Relaxed structures: W3Ni

In W3Ni, every Ni atom was replaced by Cu, Nb or Ru. Each began in the structure of W3Ni, and the atoms and the lattice relaxed within its symmetry.

W3Ni (Pm-3m), relaxed in LDA (GPAW):
{"group": "Pm-3m", "cell": {"a": 3.83}, "sites": [["Ni", "1a", 0, 0, 0], ["W", "3c", 0, 0.5, 0.5]]}

W3Ni (Pm-3m), relaxed in r2SCAN (our DFT code):
{"group": "Pm-3m", "cell": {"a": 3.877}, "sites": [["Ni", "1a", 0, 0, 0], ["W", "3c", 0, 0.5, 0.5]]}

W3Ni (Pm-3m), relaxed in revPBE (SIESTA):
{"group": "Pm-3m", "cell": {"a": 3.925}, "sites": [["Ni", "1a", 0, 0, 0], ["W", "3c", 0, 0.5, 0.5]]}

W3Cu (Pm-3m), relaxed in PBEsol (our DFT code):
{"group": "Pm-3m", "cell": {"a": 3.881}, "sites": [["Cu", "1a", 0, 0, 0], ["W", "3c", 0, 0.5, 0.5]]}

W3Cu (Pm-3m), relaxed in LDA (GPAW):
{"group": "Pm-3m", "cell": {"a": 3.851}, "sites": [["Cu", "1a", 0, 0, 0], ["W", "3c", 0, 0.5, 0.5]]}

W3Cu (Pm-3m), relaxed in r2SCAN (our DFT code):
{"group": "Pm-3m", "cell": {"a": 3.898}, "sites": [["Cu", "1a", 0, 0, 0], ["W", "3c", 0, 0.5, 0.5]]}

W3Cu (Pm-3m), relaxed in revPBE (SIESTA):
{"group": "Pm-3m", "cell": {"a": 3.946}, "sites": [["Cu", "1a", 0, 0, 0], ["W", "3c", 0, 0.5, 0.5]]}

W3Nb (Pm-3m), unstable to distortion according to a learned potential, relaxed in LDA (GPAW):
{"group": "Pm-3m", "cell": {"a": 4.007}, "sites": [["Nb", "1a", 0, 0, 0], ["W", "3c", 0, 0.5, 0.5]]}

W3Nb (Pm-3m), unstable to distortion according to a learned potential, relaxed in revPBE (SIESTA):
{"group": "Pm-3m", "cell": {"a": 4.102}, "sites": [["Nb", "1a", 0, 0, 0], ["W", "3c", 0, 0.5, 0.5]]}

W3Ru (Pm-3m), unstable to distortion according to a learned potential, relaxed in PBEsol (our DFT code):
{"group": "Pm-3m", "cell": {"a": 3.935}, "sites": [["Ru", "1a", 0, 0, 0], ["W", "3c", 0, 0.5, 0.5]]}

W3Ru (Pm-3m), unstable to distortion according to a learned potential, relaxed in LDA (GPAW):
{"group": "Pm-3m", "cell": {"a": 3.907}, "sites": [["Ru", "1a", 0, 0, 0], ["W", "3c", 0, 0.5, 0.5]]}

W3Ru (Pm-3m), unstable to distortion according to a learned potential, relaxed in revPBE (SIESTA):
{"group": "Pm-3m", "cell": {"a": 3.993}, "sites": [["Ru", "1a", 0, 0, 0], ["W", "3c", 0, 0.5, 0.5]]}

W3Ru (Pm-3m), held on the lattice of W3Ni, relaxed in PBEsol (our DFT code):
{"group": "Pm-3m", "cell": {"a": 3.861}, "sites": [["Ru", "1a", 0, 0, 0], ["W", "3c", 0, 0.5, 0.5]]}

W3Ru (Pm-3m), held on the lattice of W3Ni, relaxed in LDA (GPAW):
{"group": "Pm-3m", "cell": {"a": 3.83}, "sites": [["Ru", "1a", 0, 0, 0], ["W", "3c", 0, 0.5, 0.5]]}

W3Ru (Pm-3m), held on the lattice of W3Ni, relaxed in r2SCAN (our DFT code):
{"group": "Pm-3m", "cell": {"a": 3.877}, "sites": [["Ru", "1a", 0, 0, 0], ["W", "3c", 0, 0.5, 0.5]]}

W3Ru (Pm-3m), held on the lattice of W3Ni, relaxed in revPBE (SIESTA):
{"group": "Pm-3m", "cell": {"a": 3.925}, "sites": [["Ru", "1a", 0, 0, 0], ["W", "3c", 0, 0.5, 0.5]]}
